Relaxed structures: Sc2GaN3

Films of Sc2GaN3 with (010) faces were cut to different thicknesses. Each has the bulk's composition, and bare surfaces. The in-plane lattice was held at the bulk's, and all atoms relaxed.

The (010) surface of Sc2GaN3 (Immm), 4.5 Å film, relaxed in PBE (VASP):
12
Lattice="9.3237 0 0 0 3.1432 0 0 0 15.2576" pbc="T T F"
N 4.662 0 6.354
Sc 3.076 1.572 6.487
Sc 6.248 1.572 6.487
N 1.478 0 6.621
N 7.846 0 6.621
Ga 0 1.572 6.786
Ga 4.662 0 8.472
N 3.184 1.572 8.637
N 6.139 1.572 8.637
Sc 1.586 0 8.77
Sc 7.738 0 8.77
N 0 1.572 8.904

The (010) surface of Sc2GaN3 (Immm), 6.8 Å film, relaxed in PBE (VASP):
18
Lattice="9.3237 0 0 0 3.1432 0 0 0 17.5153" pbc="T T F"
N 1.498 0 6.52
N 4.662 0 6.522
N 7.825 0 6.52
Ga 0 1.572 6.624
Sc 3.09 1.572 6.55
Sc 6.234 1.572 6.55
Sc 1.531 0 8.758
Ga 4.662 0 8.758
Sc 7.793 0 8.758
N 0 1.572 8.758
N 3.125 1.572 8.758
N 6.199 1.572 8.758
Ga 0 1.572 10.891
N 1.498 0 10.995
N 4.662 0 10.994
N 7.825 0 10.995
Sc 3.09 1.572 10.965
Sc 6.234 1.572 10.965

The (010) surface of Sc2GaN3 (Immm), 9.0 Å film, relaxed in PBE (VASP):
24
Lattice="9.3237 0 0 0 3.1432 0 0 0 19.7729" pbc="T T F"
N 1.487 0 6.547
N 4.662 0 6.483
N 7.837 0 6.547
Sc 3.071 1.572 6.532
Sc 6.253 1.572 6.532
Ga 0 1.572 6.666
Ga 4.662 0 8.634
N 3.133 1.572 8.712
N 6.191 1.572 8.712
Sc 1.53 0 8.783
Sc 7.794 0 8.783
N 0 1.572 8.819
N 4.662 0 10.954
Sc 3.132 1.572 10.99
Sc 6.191 1.572 10.99
N 1.529 0 11.061
N 7.795 0 11.061
Ga 0 1.572 11.139
Ga 4.662 0 13.107
Sc 1.591 0 13.241
Sc 7.732 0 13.241
N 3.175 1.572 13.226
N 6.149 1.572 13.226
N 0 1.572 13.29
